Relaxed structures: Nb7Si

In Nb7Si, every Si atom was replaced by Ge, Sn or Pb. Each began in the structure of Nb7Si, and the atoms and the lattice relaxed within its symmetry.

Nb7Si (I4/mmm), relaxed in AM05 (VASP):
{"group": "I4/mmm", "cell": {"a": 4.595, "c": 12.787}, "sites": [["Nb", "2a", 0, 0, 0], ["Nb", "4e", 0, 0, 0.2518], ["Nb", "8g", 0, 0.5, 0.125], ["Si", "2b", 0, 0, 0.5]]}

Nb7Si (I4/mmm), relaxed in MS2 (VASP):
{"group": "I4/mmm", "cell": {"a": 4.649, "c": 12.944}, "sites": [["Nb", "2a", 0, 0, 0], ["Nb", "4e", 0, 0, 0.2519], ["Nb", "8g", 0, 0.5, 0.1246], ["Si", "2b", 0, 0, 0.5]]}

Nb7Ge (I4/mmm), relaxed in AM05 (VASP):
{"group": "I4/mmm", "cell": {"a": 4.607, "c": 12.901}, "sites": [["Ge", "2b", 0, 0, 0.5], ["Nb", "2a", 0, 0, 0], ["Nb", "4e", 0, 0, 0.2501], ["Nb", "8g", 0, 0.5, 0.1265]]}

Nb7Sn (I4/mmm), relaxed in AM05 (VASP):
{"group": "I4/mmm", "cell": {"a": 4.642, "c": 13.28}, "sites": [["Nb", "2a", 0, 0, 0], ["Nb", "4e", 0, 0, 0.2479], ["Nb", "8g", 0, 0.5, 0.1319], ["Sn", "2b", 0, 0, 0.5]]}

Nb7Pb (I4/mmm), relaxed in PBEsol (GPAW):
{"group": "I4/mmm", "cell": {"a": 4.652, "c": 13.451}, "sites": [["Nb", "2a", 0, 0, 0], ["Nb", "4e", 0, 0, 0.2464], ["Nb", "8g", 0, 0.5, 0.1343], ["Pb", "2b", 0, 0, 0.5]]}

Nb7Pb (I4/mmm), relaxed in AM05 (VASP):
{"group": "I4/mmm", "cell": {"a": 4.65, "c": 13.446}, "sites": [["Nb", "2a", 0, 0, 0], ["Nb", "4e", 0, 0, 0.2463], ["Nb", "8g", 0, 0.5, 0.1343], ["Pb", "2b", 0, 0, 0.5]]}

Nb7Pb (I4/mmm), relaxed in MS2 (VASP):
{"group": "I4/mmm", "cell": {"a": 4.704, "c": 13.531}, "sites": [["Nb", "2a", 0, 0, 0], ["Nb", "4e", 0, 0, 0.2473], ["Nb", "8g", 0, 0.5, 0.133], ["Pb", "2b", 0, 0, 0.5]]}
